Relaxed structures: Ga2PAs

Films of Ga2PAs with (11-20) faces were cut to different thicknesses. Each has the bulk's composition, and bare surfaces. Indices refer to the conventional cell of the ordered crystal (R3m). On the cubic axes of the simpler crystal in which P and As aren't told apart, (11-20) is of the type {110}. The in-plane lattice was held at the bulk's, and all atoms relaxed.

Ga2PAs (R3m), relaxed in PBE+D3(BJ) (GPAW):
{"group": "R3m", "cell": {"a": 3.955, "c": 19.384}, "sites": [["As", "3a", 0, 0, 0.8752], ["Ga", "3a", 0, 0, 0.0024], ["Ga", "3a", 0, 0, 0.4975], ["P", "3a", 0, 0, 0.3748]]}

The (11-20) surface of Ga2PAs (R3m), 3.9 Å film, relaxed in PBE+D3(BJ) (GPAW):
8
Lattice="6.8528 0.0001 0 -2.2821 6.458 0 0 0 14.9609" pbc="T T F"
As 0.978 4.155 6.146
P 5.536 0.929 6.315
Ga -0.985 3.098 7.191
Ga 1.329 6.348 7.207
Ga 2.47 3.119 7.754
Ga -2.126 6.327 7.77
P 4.395 4.158 8.646
As 2.119 0.926 8.815

The (11-20) surface of Ga2PAs (R3m), 5.9 Å film, relaxed in PBE+D3(BJ) (GPAW):
12
Lattice="6.8528 0.0001 0 -2.2821 6.458 0 0 0 16.9219" pbc="T T F"
As 1.179 3.995 6.174
P 5.729 0.808 6.302
Ga 1.337 6.354 6.803
Ga -1.006 3.102 6.855
Ga 6.606 0.122 8.461
As 2.115 0.924 8.461
Ga 2.102 3.414 8.461
P 4.406 4.155 8.461
Ga -1.006 3.102 10.066
Ga 1.337 6.354 10.119
P 5.729 0.808 10.62
As 1.179 3.995 10.747

The (11-20) surface of Ga2PAs (R3m), 7.8 Å film, relaxed in PBE+D3(BJ) (GPAW):
16
Lattice="6.8528 0.0001 0 -2.2821 6.458 0 0 0 18.8828" pbc="T T F"
As 1.169 4.004 6.099
P 5.73 0.806 6.307
Ga -0.944 3.076 6.948
Ga 1.376 6.309 6.9
Ga 2.201 3.343 8.272
Ga 6.688 0.063 8.368
As 2.172 0.886 8.53
P 4.457 4.116 8.496
P 5.598 0.887 10.387
As 1.031 4.115 10.353
Ga 5.547 3.292 10.514
Ga 3.342 0.114 10.611
Ga -2.085 6.305 11.934
Ga 2.517 3.08 11.982
P 4.589 4.035 12.575
As 2.31 0.775 12.783
